Ag2Ca2SbAs (Pmm2)

Ag2Ca2SbAs was derived from Li2Ba2PAs (Pmm2; itself made from LiBaAs by substitution) by replacing Ba by Ca, then replacing P by Sb, then replacing Li by Ag.

GPAW relaxed the cell in PBE, with GPAW's PBE PAW data sets, plane waves to 550 eV, Gaussian smearing of 0.1 eV. A copy was also relaxed with the machine-learned potential MACE-MPA-0 and revTPSS (VASP).

Computing times, on virtual CPUs of a shared server
Method | k-points | One run
PBE (GPAW) | 9×9×5 | 1.9 min on 6 CPUs
revTPSS (VASP) | 9×9×5 | not given
HSE06 (VASP) | 5×5×3 | not given
MACE-MPA-0 | n/a | under 1 s on 1 CPU
One run is the wall time to compute the 6-atom cell from scratch, at fixed geometry with those k-points, plus any analysis of its bands, orbitals and charges, which differs between methods.

The density of states is a broadened average over interpolated bands, and can be 20% or more from the value at the Fermi level itself.

data_Ag2Ca2SbAs
_symmetry_space_group_name_H-M 'Pmm2'
_symmetry_Int_Tables_number 25
_cell_length_a 4.21
_cell_length_b 4.554
_cell_length_c 7.905
_cell_angle_alpha 90
_cell_angle_beta 90
_cell_angle_gamma 90
loop_
_atom_site_label
_atom_site_fract_x
_atom_site_fract_y
_atom_site_fract_z
Ag1 0.5 0.5 0.346
Ag2 0.5 0 0.8236
Sb1 0.5 0 0.166
As1 0.5 0.5 0.6694
Ca1 0 0.5 0.9846
Ca2 0 0 0.5105

At 0 K, MACE-MPA-0 finds it unstable, with imaginary vibration in a supercell of 24 atoms (down to 31i cm⁻¹).

Property | Method and value
Formation energy (eV/atom) | PBE gives −0.634, MACE-MPA-0 gives −0.650
Volume per atom (Å³) | PBE gives 25.26, MACE-MPA-0 gives 25.05, revTPSS gives 24.19
Bulk modulus (GPa) | MACE-MPA-0 gives 40
Density of states at E_F (states/eV per atom) | PBE gives 0.31, revTPSS gives 0.33

It has no band gap in PBE.